Relaxed structures: TaNbVN3

Biaxial strain was applied to TaNbVN3 in the (0001) plane. Positive strain is tensile. The atoms and the rest of the lattice relaxed, so that the only stress is the imposed one.

TaNbVN3 (P3m1), relaxed in r2SCAN-L (VASP):
{"group": "P3m1", "cell": {"a": 2.896, "c": 8.428}, "sites": [["N", "1c", "2/3", "1/3", 0.0009], ["N", "1c", "2/3", "1/3", 0.3448], ["N", "1c", "2/3", "1/3", 0.6541], ["Nb", "1a", 0, 0, 0.827], ["Ta", "1a", 0, 0, 0.1729], ["V", "1a", 0, 0, 0.5003]]}

TaNbVN3 (P3m1), relaxed in HSE06 (VASP):
{"group": "P3m1", "cell": {"a": 2.871, "c": 8.35}, "sites": [["N", "1c", "2/3", "1/3", 0.0002], ["N", "1c", "2/3", "1/3", 0.3456], ["N", "1c", "2/3", "1/3", 0.654], ["Nb", "1a", 0, 0, 0.8269], ["Ta", "1a", 0, 0, 0.1729], ["V", "1a", 0, 0, 0.5004]]}

TaNbVN3 (P3m1), relaxed in rev-vdW-DF2 (CP2K):
{"group": "P3m1", "cell": {"a": 2.893, "c": 8.413}, "sites": [["N", "1c", "2/3", "1/3", 0.003], ["N", "1c", "2/3", "1/3", 0.3431], ["N", "1c", "2/3", "1/3", 0.6535], ["Nb", "1a", 0, 0, 0.8273], ["Ta", "1a", 0, 0, 0.1732], ["V", "1a", 0, 0, 0.4998]]}

TaNbVN3 (P3m1), +0.5% biaxial strain in the (0001) plane, relaxed in r2SCAN (VASP):
{"group": "P3m1", "cell": {"a": 2.905, "c": 8.392}, "sites": [["N", "1c", "2/3", "1/3", 0.001], ["N", "1c", "2/3", "1/3", 0.3442], ["N", "1c", "2/3", "1/3", 0.6545], ["Nb", "1a", 0, 0, 0.827], ["Ta", "1a", 0, 0, 0.1729], ["V", "1a", 0, 0, 0.5003]]}

TaNbVN3 (P3m1), +0.5% biaxial strain in the (0001) plane, relaxed in PBEsol (Quantum ESPRESSO):
{"group": "P3m1", "cell": {"a": 2.886, "c": 8.335}, "sites": [["N", "1c", "2/3", "1/3", 0.0008], ["N", "1c", "2/3", "1/3", 0.3448], ["N", "1c", "2/3", "1/3", 0.6542], ["Nb", "1a", 0, 0, 0.8269], ["Ta", "1a", 0, 0, 0.173], ["V", "1a", 0, 0, 0.5003]]}

TaNbVN3 (P3m1), +0.5% biaxial strain in the (0001) plane, relaxed in WC (GPAW):
{"group": "P3m1", "cell": {"a": 2.892, "c": 8.345}, "sites": [["N", "1c", "2/3", "1/3", 0.0002], ["N", "1c", "2/3", "1/3", 0.3439], ["N", "1c", "2/3", "1/3", 0.6557], ["Nb", "1a", 0, 0, 0.827], ["Ta", "1a", 0, 0, 0.1726], ["V", "1a", 0, 0, 0.5005]]}

TaNbVN3 (P3m1), +0.5% biaxial strain in the (0001) plane, relaxed in r2SCAN-L (VASP):
{"group": "P3m1", "cell": {"a": 2.909, "c": 8.415}, "sites": [["N", "1c", "2/3", "1/3", 0.001], ["N", "1c", "2/3", "1/3", 0.3444], ["N", "1c", "2/3", "1/3", 0.6544], ["Nb", "1a", 0, 0, 0.827], ["Ta", "1a", 0, 0, 0.1729], ["V", "1a", 0, 0, 0.5004]]}

TaNbVN3 (P3m1), +0.5% biaxial strain in the (0001) plane, relaxed in HSE06 (VASP):
{"group": "P3m1", "cell": {"a": 2.884, "c": 8.338}, "sites": [["N", "1c", "2/3", "1/3", 0.0003], ["N", "1c", "2/3", "1/3", 0.3453], ["N", "1c", "2/3", "1/3", 0.6543], ["Nb", "1a", 0, 0, 0.8269], ["Ta", "1a", 0, 0, 0.1729], ["V", "1a", 0, 0, 0.5004]]}

TaNbVN3 (P3m1), +0.5% biaxial strain in the (0001) plane, relaxed in rev-vdW-DF2 (CP2K):
{"group": "P3m1", "cell": {"a": 2.908, "c": 8.4}, "sites": [["N", "1c", "2/3", "1/3", 0.003], ["N", "1c", "2/3", "1/3", 0.3428], ["N", "1c", "2/3", "1/3", 0.6538], ["Nb", "1a", 0, 0, 0.8274], ["Ta", "1a", 0, 0, 0.1731], ["V", "1a", 0, 0, 0.4999]]}

TaNbVN3 (P3m1), +1% biaxial strain in the (0001) plane, relaxed in r2SCAN (VASP):
{"group": "P3m1", "cell": {"a": 2.92, "c": 8.379}, "sites": [["N", "1c", "2/3", "1/3", 0.001], ["N", "1c", "2/3", "1/3", 0.3439], ["N", "1c", "2/3", "1/3", 0.6549], ["Nb", "1a", 0, 0, 0.827], ["Ta", "1a", 0, 0, 0.1729], ["V", "1a", 0, 0, 0.5003]]}

TaNbVN3 (P3m1), +1% biaxial strain in the (0001) plane, relaxed in PBEsol (Quantum ESPRESSO):
{"group": "P3m1", "cell": {"a": 2.9, "c": 8.321}, "sites": [["N", "1c", "2/3", "1/3", 0.0009], ["N", "1c", "2/3", "1/3", 0.3444], ["N", "1c", "2/3", "1/3", 0.6545], ["Nb", "1a", 0, 0, 0.8269], ["Ta", "1a", 0, 0, 0.1729], ["V", "1a", 0, 0, 0.5003]]}

TaNbVN3 (P3m1), +1% biaxial strain in the (0001) plane, relaxed in WC (GPAW):
{"group": "P3m1", "cell": {"a": 2.907, "c": 8.331}, "sites": [["N", "1c", "2/3", "1/3", 0.0003], ["N", "1c", "2/3", "1/3", 0.3436], ["N", "1c", "2/3", "1/3", 0.6561], ["Nb", "1a", 0, 0, 0.827], ["Ta", "1a", 0, 0, 0.1726], ["V", "1a", 0, 0, 0.5005]]}

TaNbVN3 (P3m1), +1% biaxial strain in the (0001) plane, relaxed in r2SCAN-L (VASP):
{"group": "P3m1", "cell": {"a": 2.924, "c": 8.402}, "sites": [["N", "1c", "2/3", "1/3", 0.001], ["N", "1c", "2/3", "1/3", 0.3441], ["N", "1c", "2/3", "1/3", 0.6547], ["Nb", "1a", 0, 0, 0.827], ["Ta", "1a", 0, 0, 0.1729], ["V", "1a", 0, 0, 0.5004]]}

TaNbVN3 (P3m1), +1% biaxial strain in the (0001) plane, relaxed in HSE06 (VASP):
{"group": "P3m1", "cell": {"a": 2.899, "c": 8.326}, "sites": [["N", "1c", "2/3", "1/3", 0.0003], ["N", "1c", "2/3", "1/3", 0.345], ["N", "1c", "2/3", "1/3", 0.6545], ["Nb", "1a", 0, 0, 0.8269], ["Ta", "1a", 0, 0, 0.1729], ["V", "1a", 0, 0, 0.5004]]}

TaNbVN3 (P3m1), +1% biaxial strain in the (0001) plane, relaxed in rev-vdW-DF2 (CP2K):
{"group": "P3m1", "cell": {"a": 2.922, "c": 8.386}, "sites": [["N", "1c", "2/3", "1/3", 0.003], ["N", "1c", "2/3", "1/3", 0.3424], ["N", "1c", "2/3", "1/3", 0.6542], ["Nb", "1a", 0, 0, 0.8274], ["Ta", "1a", 0, 0, 0.1731], ["V", "1a", 0, 0, 0.4999]]}

TaNbVN3 (P3m1), +1.5% biaxial strain in the (0001) plane, relaxed in r2SCAN (VASP):
{"group": "P3m1", "cell": {"a": 2.934, "c": 8.366}, "sites": [["N", "1c", "2/3", "1/3", 0.0011], ["N", "1c", "2/3", "1/3", 0.3435], ["N", "1c", "2/3", "1/3", 0.6552], ["Nb", "1a", 0, 0, 0.8271], ["Ta", "1a", 0, 0, 0.1729], ["V", "1a", 0, 0, 0.5003]]}

TaNbVN3 (P3m1), +1.5% biaxial strain in the (0001) plane, relaxed in PBEsol (Quantum ESPRESSO):
{"group": "P3m1", "cell": {"a": 2.914, "c": 8.307}, "sites": [["N", "1c", "2/3", "1/3", 0.0009], ["N", "1c", "2/3", "1/3", 0.3441], ["N", "1c", "2/3", "1/3", 0.6548], ["Nb", "1a", 0, 0, 0.8269], ["Ta", "1a", 0, 0, 0.1729], ["V", "1a", 0, 0, 0.5004]]}

TaNbVN3 (P3m1), +1.5% biaxial strain in the (0001) plane, relaxed in WC (GPAW):
{"group": "P3m1", "cell": {"a": 2.921, "c": 8.317}, "sites": [["N", "1c", "2/3", "1/3", 0.0003], ["N", "1c", "2/3", "1/3", 0.3432], ["N", "1c", "2/3", "1/3", 0.6564], ["Nb", "1a", 0, 0, 0.827], ["Ta", "1a", 0, 0, 0.1726], ["V", "1a", 0, 0, 0.5005]]}

TaNbVN3 (P3m1), +1.5% biaxial strain in the (0001) plane, relaxed in r2SCAN-L (VASP):
{"group": "P3m1", "cell": {"a": 2.938, "c": 8.389}, "sites": [["N", "1c", "2/3", "1/3", 0.001], ["N", "1c", "2/3", "1/3", 0.3437], ["N", "1c", "2/3", "1/3", 0.655], ["Nb", "1a", 0, 0, 0.827], ["Ta", "1a", 0, 0, 0.1729], ["V", "1a", 0, 0, 0.5004]]}

TaNbVN3 (P3m1), +1.5% biaxial strain in the (0001) plane, relaxed in HSE06 (VASP):
{"group": "P3m1", "cell": {"a": 2.913, "c": 8.314}, "sites": [["N", "1c", "2/3", "1/3", 0.0003], ["N", "1c", "2/3", "1/3", 0.3447], ["N", "1c", "2/3", "1/3", 0.6548], ["Nb", "1a", 0, 0, 0.8269], ["Ta", "1a", 0, 0, 0.1728], ["V", "1a", 0, 0, 0.5004]]}

TaNbVN3 (P3m1), +1.5% biaxial strain in the (0001) plane, relaxed in rev-vdW-DF2 (CP2K):
{"group": "P3m1", "cell": {"a": 2.937, "c": 8.374}, "sites": [["N", "1c", "2/3", "1/3", 0.003], ["N", "1c", "2/3", "1/3", 0.3421], ["N", "1c", "2/3", "1/3", 0.6545], ["Nb", "1a", 0, 0, 0.8274], ["Ta", "1a", 0, 0, 0.1731], ["V", "1a", 0, 0, 0.5]]}

TaNbVN3 (P3m1), +1.5% biaxial strain in the (0001) plane, other dimensions held, relaxed in r2SCAN (VASP):
{"group": "P3m1", "cell": {"a": 2.934, "c": 8.405}, "sites": [["N", "1c", "2/3", "1/3", 0.0011], ["N", "1c", "2/3", "1/3", 0.3435], ["N", "1c", "2/3", "1/3", 0.6552], ["Nb", "1a", 0, 0, 0.8271], ["Ta", "1a", 0, 0, 0.1729], ["V", "1a", 0, 0, 0.5003]]}

TaNbVN3 (P3m1), +1.5% biaxial strain in the (0001) plane, other dimensions held, relaxed in PBEsol (Quantum ESPRESSO):
{"group": "P3m1", "cell": {"a": 2.914, "c": 8.349}, "sites": [["N", "1c", "2/3", "1/3", 0.0009], ["N", "1c", "2/3", "1/3", 0.3441], ["N", "1c", "2/3", "1/3", 0.6548], ["Nb", "1a", 0, 0, 0.827], ["Ta", "1a", 0, 0, 0.1729], ["V", "1a", 0, 0, 0.5003]]}

TaNbVN3 (P3m1), +1.5% biaxial strain in the (0001) plane, other dimensions held, relaxed in WC (GPAW):
{"group": "P3m1", "cell": {"a": 2.921, "c": 8.36}, "sites": [["N", "1c", "2/3", "1/3", 0.0003], ["N", "1c", "2/3", "1/3", 0.3432], ["N", "1c", "2/3", "1/3", 0.6564], ["Nb", "1a", 0, 0, 0.8271], ["Ta", "1a", 0, 0, 0.1726], ["V", "1a", 0, 0, 0.5005]]}

TaNbVN3 (P3m1), +1.5% biaxial strain in the (0001) plane, other dimensions held, relaxed in r2SCAN-L (VASP):
{"group": "P3m1", "cell": {"a": 2.938, "c": 8.431}, "sites": [["N", "1c", "2/3", "1/3", 0.0011], ["N", "1c", "2/3", "1/3", 0.3437], ["N", "1c", "2/3", "1/3", 0.6549], ["Nb", "1a", 0, 0, 0.8271], ["Ta", "1a", 0, 0, 0.1728], ["V", "1a", 0, 0, 0.5004]]}

TaNbVN3 (P3m1), +1.5% biaxial strain in the (0001) plane, other dimensions held, relaxed in HSE06 (VASP):
{"group": "P3m1", "cell": {"a": 2.913, "c": 8.357}, "sites": [["N", "1c", "2/3", "1/3", 0.0004], ["N", "1c", "2/3", "1/3", 0.3447], ["N", "1c", "2/3", "1/3", 0.6548], ["Nb", "1a", 0, 0, 0.827], ["Ta", "1a", 0, 0, 0.1728], ["V", "1a", 0, 0, 0.5004]]}

TaNbVN3 (P3m1), +1.5% biaxial strain in the (0001) plane, other dimensions held, relaxed in rev-vdW-DF2 (CP2K):
{"group": "P3m1", "cell": {"a": 2.937, "c": 8.414}, "sites": [["N", "1c", "2/3", "1/3", 0.0031], ["N", "1c", "2/3", "1/3", 0.3421], ["N", "1c", "2/3", "1/3", 0.6544], ["Nb", "1a", 0, 0, 0.8274], ["Ta", "1a", 0, 0, 0.1731], ["V", "1a", 0, 0, 0.4999]]}
